Relaxed structures: NbWS4

In a sheet of NbWS4, a fraction x of the S atoms was replaced by Te. Every composition used one cell of 6 atoms with 4 of these sites, and the atoms and the in-plane lattice relaxed.

A sheet of NbWTeS3, relaxed in PBEsol (GPAW):
6
Lattice="5.747 0 0 0 3.201 0 0 0 16.269" pbc="T T F"
S 3.854 0 6.542
S 0.921 1.6 6.497
Nb 2.826 1.6 8.029
W 0.018 0 8.06
S 0.945 1.6 9.578
Te 3.887 0 10.101

A sheet of NbWTe2S2, relaxed in PBEsol (GPAW):
6
Lattice="5.8209 0 0 0 3.3114 0 0 0 16.3885" pbc="T T F"
Te 3.934 0 6.183
S 0.938 1.656 6.764
W 5.792 0 8.192
Nb 2.915 1.656 8.207
S 3.893 0 9.666
Te 0.96 1.656 10.154

A sheet of NbWTe3S, relaxed in PBEsol (GPAW) (doubtful):
6
Lattice="6.013 0 0 0 3.3463 0 0 0 16.508" pbc="T T F"
Te 4.091 0 6.258
S 0.946 1.673 6.723
W 0.071 0 8.191
Nb 2.894 1.673 8.172
Te 4.024 0 10.038
Te 1.001 1.673 10.143
